Fe2MnGeN (I4/mcm)

The starting structure is a calculated one, made by putting other elements into a structure from the Materials Project or the Crystallography Open Database and relaxing it with the learned potential PET-OMat.

How was it computed?
VASP relaxed the cell in PBEsol, with PBE PAW potentials (N, Mn_pv, Fe, Ge_d), a 520 eV cutoff, Gaussian smearing of 0.1 eV. That geometry also served for the hybrid HSE06 (VASP).

Computing times, on virtual CPUs of a shared AMD EPYC server
Method | k-points | One run
PBEsol (VASP) | 8×8×8 | not given
r2SCAN (VASP) | 8×8×8 | not given
v2-sregTM (VASP) | 8×8×8 | not given
HSE06 (VASP) | 4×4×4 | not given
PBEsol+DMFT (w2dynamics) | 8×8×8 | 12 min on 8 CPUs
One run is the wall time to compute the 10-atom cell from scratch, at fixed geometry with those k-points, plus any analysis of its bands, orbitals and charges, which differs between methods. DMFT's k-points and times are for primitive cells, which can have fewer atoms, and one run covers its bands and all the iterations of its loop.

The formation energy's elemental references include antiferromagnetic fcc Mn. Bulk Fe2MnGeN was computed with parallel spins. At its relaxed geometry under PBEsol, one antiparallel start ends about 30 meV per magnetic atom higher, and no other order was tried. A review of the runs doubts the spin moment per atom from HSE06 (VASP), as the run may have ended in a false, metastable or unconverged electronic or spin state.

Where are the atoms?
The crystal is tetragonal (I4/mcm). Its primitive cell in JSON:
{"lattice_angstrom": [[-2.5779, 2.5779, 3.7963], [2.5779, -2.5779, 3.7963], [2.5779, 2.5779, -3.7963]], "species": ["N", "N", "Mn", "Mn", "Fe", "Fe", "Fe", "Fe", "Ge", "Ge"], "fractional": [[0.0, 0.0, 0.0], [0.5, 0.5, 0.0], [0.25, 0.25, 0.0], [0.75, 0.75, 0.0], [0.6931, 0.1931, 0.8861], [0.3069, 0.8069, 0.1139], [0.1931, 0.3069, 0.5], [0.8069, 0.6931, 0.5], [0.75, 0.25, 0.5], [0.25, 0.75, 0.5]]}

What is known of its stability?
At 0 K, the machine-learned potential SevenNet-0 finds no imaginary vibration in a supercell of 80 atoms.

What does the calculation predict?
Property | PBEsol | HSE06
Formation energy (eV/atom) | −0.321 | n/a
Spin moment per atom (μB) | 0.24 | 0.61
Volume per atom (Å³) | 10.09 | n/a

It has no band gap in PBEsol, and the states at the Fermi level are mainly Fe d and Mn d. r2SCAN in the program VASP disagrees on the spin moment per atom, giving 1.20 μB. The machine-learned potential SevenNet-0 disagrees on the volume per atom, giving 10.95 Å³. Dynamical mean-field theory (PBEsol+DMFT in w2dynamics; U = 7.2 eV and J = 0.82 eV on Fe d; U = 6.8 eV and J = 0.76 eV on Mn d; a static U of 6 eV on N p) describes the paramagnet at 600 K. Such results depend on U and J, and some true Mott insulators stay metals. The paramagnet is a metal whose quasiparticles are damped, so its mass enhancement is rough. It has a mass enhancement of 2.4 and unscreened d moments of up to 1.4 μB.